Monoclinic Co3InAlO6 from first principles

The starting structure is that of Zn3InGaO6 (R3m), with Zn replaced by Co, and Ga replaced by Al.

Method
VASP relaxed the atoms and the lattice in PBE+U, with PBE PAW potentials (O, Al, Co, In_d), a 520 eV cutoff, Gaussian smearing of 0.05 eV, U = 3.32 eV on Co d and 7×4×7 k-points along the computed cell's own vectors. r2SCAN was run once at that geometry, with no U, from the same starting spins. The spins are collinear and spin–orbit coupling is left out, so no moment has an orbital part. An atom's moment is the part within a sphere round it, so the atoms' moments needn't add up to the cell's. In a test, such moments on V to Ni lay typically 0.2 to 0.4 μB from measured ordered moments. In a test, a search of spin orders like the one below ended with antiparallel spins for three in four known antiferromagnets, and with parallel ones for seven in eight ferromagnets.

Computing times, on virtual CPUs of a shared server
Method | k-points | Work | Runs | Total CPU time
PBE+U (VASP) | 7×4×7 | 1 cell of 22 atoms, relaxed | 8 | 19 h
r2SCAN (VASP) | 7×4×7 | 1 cell of 22 atoms, fixed geometry | 1 | 5.9 h
A total includes any relaxation, mostly from another method's geometry, and further runs for band edges, spin states, other properties or references, whose cells and meshes can differ.

The relaxed crystal lies within 0.1 Å of the higher symmetry R3m. In a test of crystals so near a higher symmetry, about one in twenty had stopped over 1 meV per atom short of its minimum. The PBE+U formation energy is against the pure elements, each relaxed by the same method but with no U on Co. It includes the fitted corrections of Wang et al. (2021) that the Materials Project uses: −0.687 eV for each O and −1.638 eV for each Co. In a test on known compounds, such values lay typically 0.05 eV per atom from measured enthalpies, and over 0.18 in one case of ten. It doesn't show whether the crystal is stable against other compounds.

Results
Property | Method and value
Net spin moment of the 22-atom cell | PBE+U gives 0.00 μB, r2SCAN gives 0.00 μB
Formation energy | PBE+U gives −1.941 eV/atom
Volume | PBE+U gives 11.83 Å³ per atom

In PBE+U the state given has antiparallel spins that cancel, and a gap at the computed k-points. Its spins started with sizes of 4 μB on Co. The cell was doubled to hold this order. The crystal was first relaxed from a start with parallel spins, and two other patterns of signs were then tried at that geometry. The lower lay 46 meV per atom of Co below the first state, so it was relaxed in its turn and is the one given. The first had parallel spins, with a net moment of 18.00 μB for this cell. An order that wasn't tried may lie lower. The relaxation kept the symmetry of the atoms and their starting spins. Any distortions of under 0.02 Å were then averaged out. The crystal started in the space group R3m and ended in Cm. That change may belong to this one state at 0 K, and need not be seen in a sample.

Structure
The crystal is monoclinic (Cm). Its 22-atom cell in JSON:
{"lattice_angstrom": [[1.6526, 2.8624, 0.0], [-4.954, 2.8602, 0.0009], [-0.0024, -1.9069, 13.7595]], "species": ["O", "O", "O", "O", "O", "O", "O", "O", "O", "O", "O", "O", "Al", "Al", "Co", "Co", "Co", "Co", "Co", "Co", "In", "In"], "fractional": [[0.1323, 0.046, 0.2645], [0.3623, 0.4527, 0.7246], [0.2265, 0.4078, 0.4531], [0.2943, 0.0969, 0.5886], [0.4565, 0.1526, 0.913], [0.0376, 0.3461, 0.0751], [0.6323, 0.546, 0.2645], [0.8623, 0.9527, 0.7246], [0.7265, 0.9078, 0.4531], [0.7943, 0.5969, 0.5886], [0.9565, 0.6526, 0.913], [0.5376, 0.8461, 0.0751], [0.2945, 0.4304, 0.589], [0.7945, 0.9304, 0.589], [0.1098, 0.3708, 0.2196], [0.3845, 0.1284, 0.7689], [0.2046, 0.0689, 0.4091], [0.6098, 0.8708, 0.2196], [0.8845, 0.6284, 0.7689], [0.7046, 0.5689, 0.4091], [0.4972, 0.4994, 0.9944], [0.9972, 0.9994, 0.9944]]}

Spin moments in μB, in the same order of atoms:
PBE+U: 0.00 0.04 −0.04 0.00 −0.03 0.03 0.00 −0.04 0.04 0.00 0.03 −0.03 0.00 0.00 2.65 −2.67 2.66 −2.65 2.67 −2.66 0.00 0.00
r2SCAN: 0.00 0.05 −0.05 0.00 −0.05 0.05 0.00 −0.05 0.05 0.00 0.05 −0.05 0.00 0.00 2.57 −2.60 2.58 −2.57 2.60 −2.58 0.00 0.00